Relaxed structures: Ba8Pt2Pd3

One point defect at a time was put into Ba8Pt2Pd3: Pd vacancy (site 1 of 2); Pt-on-Pd antisite (site 2 of 2); Pd-on-Pt antisite. The perfect cell has 26 atoms. Its lattice was held, and the atoms relaxed.

Ba8Pt2Pd3 (C2/m), relaxed in r2SCAN:
{"group": "C2/m", "cell": {"a": 15.835, "b": 9.191, "c": 7.932, "beta": 109.49}, "sites": [["Ba", "4i", 0.1187, 0, 0.7394], ["Ba", "4i", 0.1247, 0.5, 0.719], ["Ba", "8j", 0.1281, 0.2373, 0.268], ["Pd", "2a", 0, 0, 0], ["Pd", "4h", 0, 0.2524, 0.5], ["Pt", "4i", 0.2469, 0.5, 0.485]]}

Ba8Pt2Pd3 (C2/m), relaxed in PBEsol:
{"group": "C2/m", "cell": {"a": 15.548, "b": 9.014, "c": 7.709, "beta": 109.65}, "sites": [["Ba", "4i", 0.1191, 0, 0.7395], ["Ba", "4i", 0.1254, 0.5, 0.7239], ["Ba", "8j", 0.1279, 0.2383, 0.2663], ["Pd", "2a", 0, 0, 0], ["Pd", "4h", 0, 0.2536, 0.5], ["Pt", "4i", 0.2467, 0.5, 0.485]]}

A neutral Pd vacancy (site 1 of 2) in Ba8Pt2Pd3 (C2/m), 26-atom cell, relaxed in r2SCAN:
{"group": "C2/m", "cell": {"a": 18.297, "b": 9.191, "c": 15.835, "beta": 125.18}, "sites": [["Ba", "4i", 0.1323, 0.5, 0.7496], ["Ba", "4i", 0.1337, 0, 0.2588], ["Ba", "4i", 0.1379, 0.5, 0.2625], ["Ba", "4i", 0.1397, 0, 0.762], ["Ba", "8j", 0.1337, 0.2622, 0.5065], ["Ba", "8j", 0.1366, 0.2495, 0.0051], ["Pd", "2d", 0, 0.5, 0.5], ["Pd", "8j", 0.2462, 0.2504, 0.2472], ["Pt", "4i", 0.2439, 0, 0.4973], ["Pt", "4i", 0.2486, 0.5, 0.9983]]}

A neutral Pd vacancy (site 1 of 2) in Ba8Pt2Pd3 (C2/m), 26-atom cell, relaxed in PBEsol:
{"group": "C2/m", "cell": {"a": 17.84, "b": 9.014, "c": 15.418, "beta": 124.84}, "sites": [["Ba", "4i", 0.1173, 0, 0.7505], ["Ba", "4i", 0.1213, 0.5, 0.7602], ["Ba", "4i", 0.126, 0, 0.2575], ["Ba", "4i", 0.1263, 0.5, 0.2612], ["Ba", "8j", 0.1269, 0.2386, 0.4936], ["Ba", "8j", 0.1312, 0.2498, 0.9965], ["Pd", "2c", 0, 0, 0.5], ["Pd", "8j", 0.0018, 0.2507, 0.246], ["Pt", "4i", 0.2465, 0.5, 0.503], ["Pt", "4i", 0.2499, 0, 0.9992]]}

A neutral Pt-on-Pd antisite (site 2 of 2) in Ba8Pt2Pd3 (C2/m), 26-atom cell, relaxed in r2SCAN:
26
Lattice="0 -9.191 0 -5.2767 4.5955 -7.4732 10.5588 4.5955 -7.4856" pbc="T T T"
Ba 2.713 0 -13.01
Ba 6.606 2.179 -12.952
Ba 6.602 7.01 -12.957
Ba 2.563 4.596 -12.858
Pd 3.962 2.32 -11.219
Pd 3.962 6.871 -11.219
Pt 7.924 0.001 -11.108
Pt 0.017 4.596 -11.103
Ba 5.361 4.596 -9.581
Ba 1.321 -2.181 -9.481
Ba 1.317 2.179 -9.486
Ba 5.21 0 -9.428
Pd 2.645 -0.005 -7.483
Pd 10.555 4.591 -7.482
Ba 3.962 -2.181 -5.473
Ba 0.086 0.024 -5.511
Ba 3.934 2.185 -5.462
Ba -0.059 -4.621 -5.36
Pt 5.275 -4.594 -3.857
Pt -2.652 0 -3.849
Pt 1.321 -6.874 -3.74
Pd 1.321 -2.316 -3.74
Ba 2.7 -4.621 -2.119
Ba -1.293 -7.006 -2.018
Ba -1.321 -2.181 -2.007
Ba 2.555 0.024 -1.969

A neutral Pt-on-Pd antisite (site 2 of 2) in Ba8Pt2Pd3 (C2/m), 26-atom cell, relaxed in PBEsol:
26
Lattice="0 -9.0142 0 -5.1844 4.5071 -7.2587 10.3638 4.5071 -7.2635" pbc="T T T"
Ba 2.653 0.001 -12.631
Ba 6.478 2.146 -12.588
Ba 6.477 6.865 -12.59
Ba 2.513 4.509 -12.518
Pd 3.885 2.288 -10.892
Pd 3.885 6.728 -10.892
Pt 7.777 0.001 -10.782
Pt 0.015 4.506 -10.78
Ba 5.256 4.509 -9.265
Ba 1.292 -2.149 -9.193
Ba 5.116 0.001 -9.153
Ba 1.291 2.146 -9.196
Pd 2.595 -0.009 -7.266
Pd 10.358 4.499 -7.259
Ba 0.076 0.025 -5.353
Ba 3.89 -2.149 -5.324
Ba 3.864 2.151 -5.315
Ba -0.06 -4.528 -5.241
Pt 5.177 -4.506 -3.742
Pt -2.609 -0.001 -3.74
Pt 1.295 -6.729 -3.631
Pd 1.295 -2.279 -3.631
Ba 2.65 -4.528 -2.02
Ba -1.274 -6.863 -1.946
Ba -1.3 -2.149 -1.937
Ba 2.514 0.025 -1.908

A neutral Pd-on-Pt antisite in Ba8Pt2Pd3 (C2/m), 26-atom cell, relaxed in r2SCAN:
26
Lattice="0 -9.191 0 -5.2767 4.5955 -7.4732 10.5588 4.5955 -7.4856" pbc="T T T"
Ba 2.715 0 -13.005
Ba 6.589 2.211 -12.973
Ba 6.589 6.98 -12.973
Ba 2.562 4.596 -12.863
Pd 3.965 2.322 -11.221
Pd 3.965 6.869 -11.221
Pd 7.931 0 -11.104
Pt 0.011 4.596 -11.108
Ba 5.358 4.596 -9.574
Ba 1.318 -2.184 -9.489
Ba 1.318 2.184 -9.489
Ba 5.173 0 -9.413
Pd -5.261 -4.596 -7.464
Pd 2.628 0 -7.475
Ba 3.961 -2.181 -5.477
Ba 0.067 0 -5.529
Ba 3.961 2.181 -5.477
Ba -0.041 -4.596 -5.402
Pt 5.269 -4.596 -3.857
Pt -2.646 0 -3.838
Pd 1.315 -6.87 -3.742
Pd 1.315 -2.321 -3.742
Ba 2.717 -4.596 -2.104
Ba -1.304 -7.029 -1.984
Ba -1.304 -2.162 -1.984
Ba 2.577 0 -1.953

A neutral Pd-on-Pt antisite in Ba8Pt2Pd3 (C2/m), 26-atom cell, relaxed in PBEsol:
26
Lattice="0 -9.0142 0 -5.1844 4.5071 -7.2587 10.3638 4.5071 -7.2635" pbc="T T T"
Ba 2.654 0 -12.629
Ba 6.466 2.178 -12.604
Ba 6.466 6.836 -12.604
Ba 2.515 4.507 -12.523
Pd 3.889 2.286 -10.893
Pd 3.889 6.728 -10.893
Pd 7.786 0 -10.782
Pt 0.01 4.507 -10.786
Ba 5.253 4.507 -9.259
Ba 1.29 -2.15 -9.199
Ba 1.29 2.15 -9.199
Ba 5.086 0 -9.138
Pd 2.58 0 -7.257
Pd -5.168 -4.507 -7.249
Ba 0.057 0 -5.37
Ba -0.043 -4.507 -5.28
Ba 3.887 -2.149 -5.329
Ba 3.887 2.149 -5.329
Pt 5.169 -4.507 -3.741
Pt -2.602 0 -3.724
Pd 1.286 -6.726 -3.633
Pd 1.286 -2.288 -3.633
Ba 2.661 -4.507 -2.007
Ba -1.284 -6.881 -1.913
Ba -1.284 -2.133 -1.913
Ba 2.532 0 -1.896
